Relaxed structures: MnSn2

Biaxial strain was applied to MnSn2 in the (110) plane. Positive strain is tensile. The atoms and the rest of the lattice relaxed, so that the only stress is the imposed one.

MnSn2 (I4/mcm), spin-polarized, relaxed in r2SCAN (VASP):
{"group": "I4/mcm", "cell": {"a": 6.751, "c": 5.655}, "sites": [["Mn", "4a", 0, 0, 0.25], ["Sn", "8h", 0.1643, 0.3357, 0]]}

MnSn2 (I4/mcm), -1.2% biaxial strain in the (110) plane, spin-polarized, relaxed in r2SCAN (VASP):
{"group": "Fmmm", "cell": {"a": 5.587, "b": 9.437, "c": 9.625}, "sites": [["Mn", "8f", 0.25, 0.25, 0.25], ["Sn", "8h", 0, 0.1647, 0.5], ["Sn", "8i", 0, 0, 0.1635]]}

MnSn2 (I4/mcm), -1.2% biaxial strain in the (110) plane, spin-polarized, relaxed in PBEsol (Quantum ESPRESSO):
{"group": "Fmmm", "cell": {"a": 5.254, "b": 9.089, "c": 9.252}, "sites": [["Mn", "8f", 0.25, 0.25, 0.25], ["Sn", "8h", 0, 0.1641, 0], ["Sn", "8i", 0, 0, 0.3362]]}

MnSn2 (I4/mcm), +1.2% biaxial strain in the (110) plane, spin-polarized, relaxed in r2SCAN (VASP):
{"group": "Fmmm", "cell": {"a": 5.722, "b": 9.468, "c": 9.667}, "sites": [["Mn", "8f", 0.25, 0.25, 0.25], ["Sn", "8h", 0, 0.1653, 0.5], ["Sn", "8i", 0, 0, 0.164]]}

MnSn2 (I4/mcm), +2.4% biaxial strain in the (110) plane, spin-polarized, relaxed in r2SCAN (VASP):
{"group": "Fmmm", "cell": {"a": 5.79, "b": 9.402, "c": 9.781}, "sites": [["Mn", "8f", 0.25, 0.25, 0.25], ["Sn", "8h", 0, 0.1665, 0.5], ["Sn", "8i", 0, 0, 0.164]]}

MnSn2 (I4/mcm), +2.4% biaxial strain in the (110) plane, spin-polarized, relaxed in PBEsol (Quantum ESPRESSO):
{"group": "Fmmm", "cell": {"a": 5.445, "b": 9.111, "c": 9.42}, "sites": [["Mn", "8f", 0.25, 0.25, 0.25], ["Sn", "8h", 0, 0.1659, 0], ["Sn", "8i", 0, 0, 0.3346]]}

MnSn2 (I4/mcm), +2.4% biaxial strain in the (110) plane, other dimensions held, spin-polarized, relaxed in r2SCAN (VASP):
{"group": "Fmmm", "cell": {"a": 5.79, "b": 9.552, "c": 9.781}, "sites": [["Mn", "8f", 0.25, 0.25, 0.25], ["Sn", "8h", 0, 0.1659, 0.5], ["Sn", "8i", 0, 0, 0.1645]]}

MnSn2 (I4/mcm), +2.4% biaxial strain in the (110) plane, other dimensions held, spin-polarized, relaxed in PBEsol (Quantum ESPRESSO):
{"group": "Fmmm", "cell": {"a": 5.445, "b": 9.2, "c": 9.42}, "sites": [["Mn", "8f", 0.25, 0.25, 0.25], ["Sn", "8h", 0, 0.1659, 0], ["Sn", "8i", 0, 0, 0.3343]]}
